Relaxed structures: CaPbSn2O6

Hydrostatic pressure was applied to CaPbSn2O6. The atoms and the lattice relaxed at each pressure.

CaPbSn2O6 (P4/mmm), at 5 GPa, relaxed in PBEsol (Quantum ESPRESSO):
{"group": "P4/mmm", "cell": {"a": 4.008, "c": 8.018}, "sites": [["Ca", "1b", 0, 0, 0.5], ["O", "1c", 0.5, 0.5, 0], ["O", "1d", 0.5, 0.5, 0.5], ["O", "4i", 0, 0.5, 0.2592], ["Pb", "1a", 0, 0, 0], ["Sn", "2h", 0.5, 0.5, 0.2521]]}

CaPbSn2O6 (P4/mmm), at 10 GPa, relaxed in PBEsol (Quantum ESPRESSO):
{"group": "P4/mmm", "cell": {"a": 3.974, "c": 7.95}, "sites": [["Ca", "1b", 0, 0, 0.5], ["O", "1c", 0.5, 0.5, 0], ["O", "1d", 0.5, 0.5, 0.5], ["O", "4i", 0, 0.5, 0.2594], ["Pb", "1a", 0, 0, 0], ["Sn", "2h", 0.5, 0.5, 0.252]]}

CaPbSn2O6 (P4/mmm), at 15 GPa, relaxed in PBEsol (Quantum ESPRESSO):
{"group": "P4/mmm", "cell": {"a": 3.944, "c": 7.89}, "sites": [["Ca", "1b", 0, 0, 0.5], ["O", "1c", 0.5, 0.5, 0], ["O", "1d", 0.5, 0.5, 0.5], ["O", "4i", 0, 0.5, 0.2597], ["Pb", "1a", 0, 0, 0], ["Sn", "2h", 0.5, 0.5, 0.252]]}

CaPbSn2O6 (P4/mmm), at 20 GPa, relaxed in PBEsol (Quantum ESPRESSO):
{"group": "P4/mmm", "cell": {"a": 3.917, "c": 7.835}, "sites": [["Ca", "1b", 0, 0, 0.5], ["O", "1c", 0.5, 0.5, 0], ["O", "1d", 0.5, 0.5, 0.5], ["O", "4i", 0, 0.5, 0.26], ["Pb", "1a", 0, 0, 0], ["Sn", "2h", 0.5, 0.5, 0.2519]]}
